Relaxed structures: MgHgSeTe

Films of MgHgSeTe with (11-20) faces were cut to different thicknesses. Each has the bulk's composition, and bare surfaces. Indices refer to the conventional cell of the ordered crystal (R3m). The in-plane lattice was held at the bulk's, and all atoms relaxed.

The (11-20) surface of MgHgSeTe (R3m), 4.4 Å film, relaxed in r2SCAN (VASP):
8
Lattice="7.6675 0.019 0 -2.5987 7.2532 0 0 0 15.2183" pbc="T T F"
Te 4.046 2.552 6.062
Se -1.189 6.223 6.502
Hg 3.661 0.096 7.33
Mg 6.186 3.865 7.263
Hg 2.362 3.722 7.888
Mg 7.485 0.239 7.955
Se 0.11 2.596 8.716
Te 2.747 6.178 9.157

The (11-20) surface of MgHgSeTe (R3m), 4.4 Å film, relaxed in PBEsol (VASP):
8
Lattice="7.5944 0.0001 0 -2.5918 7.234 0 0 0 15.2183" pbc="T T F"
Te 4.007 2.513 6.08
Se -1.192 6.221 6.452
Hg 3.627 0.063 7.33
Mg 6.109 3.863 7.3
Mg 7.405 0.246 7.918
Hg 2.331 3.68 7.889
Se 0.104 2.604 8.766
Te 2.712 6.13 9.138

The (11-20) surface of MgHgSeTe (R3m), 6.7 Å film, relaxed in r2SCAN (VASP):
12
Lattice="7.6675 0.019 0 -2.5987 7.2532 0 0 0 17.4366" pbc="T T F"
Te 3.85 2.776 6.143
Se -1.408 6.247 6.526
Hg 3.495 0.145 6.89
Mg 6.306 3.789 6.99
Se 0.107 2.614 8.718
Hg 2.934 3.412 8.718
Te 2.681 6.267 8.718
Mg -2.362 7.234 8.718
Mg 6.306 3.789 10.446
Hg 3.495 0.145 10.547
Se -1.408 6.247 10.911
Te 3.85 2.776 11.293

The (11-20) surface of MgHgSeTe (R3m), 6.7 Å film, relaxed in PBEsol (VASP):
12
Lattice="7.5944 0.0001 0 -2.5918 7.234 0 0 0 17.4366" pbc="T T F"
Te 3.779 2.752 6.165
Se -1.409 6.237 6.5
Hg 3.476 0.133 6.917
Mg 6.224 3.764 7.008
Se 0.124 2.603 8.718
Hg 2.854 3.4 8.718
Te 2.659 6.233 8.718
Mg -2.31 7.204 8.718
Mg 6.224 3.764 10.429
Hg 3.476 0.133 10.519
Se -1.409 6.237 10.936
Te 3.779 2.752 11.271

The (11-20) surface of MgHgSeTe (R3m), 8.9 Å film, relaxed in r2SCAN (VASP):
16
Lattice="7.6675 0.019 0 -2.5987 7.2532 0 0 0 19.6549" pbc="T T F"
Te 3.88 2.711 5.982
Se -1.357 6.264 6.578
Hg 3.546 0.185 7.051
Mg 6.15 3.833 7.147
Hg 2.592 3.538 8.304
Mg 0.246 0.003 8.686
Se 0.024 2.623 8.777
Te 2.661 6.296 8.901
Te 3.96 2.67 10.754
Se -1.275 6.25 10.878
Mg -1.054 3.629 10.969
Hg 1.292 7.165 11.351
Mg 7.449 0.206 12.508
Hg 2.247 3.812 12.604
Se -0.058 2.637 13.077
Te 2.58 6.338 13.673

The (11-20) surface of MgHgSeTe (R3m), 8.9 Å film, relaxed in PBEsol (VASP):
16
Lattice="7.5944 0.0001 0 -2.5918 7.234 0 0 0 19.6549" pbc="T T F"
Te 3.812 2.689 6.017
Se -1.362 6.249 6.536
Hg 3.51 0.17 7.073
Mg 6.053 3.819 7.212
Hg 2.568 3.508 8.347
Mg 0.266 0.007 8.659
Se 0.034 2.616 8.81
Te 2.627 6.262 8.901
Te 3.923 2.645 10.754
Se -1.262 6.233 10.845
Mg -1.03 3.624 10.996
Hg 1.272 7.125 11.307
Mg 7.349 0.202 12.443
Hg 2.214 3.787 12.582
Se -0.066 2.632 13.118
Te 2.516 6.306 13.638
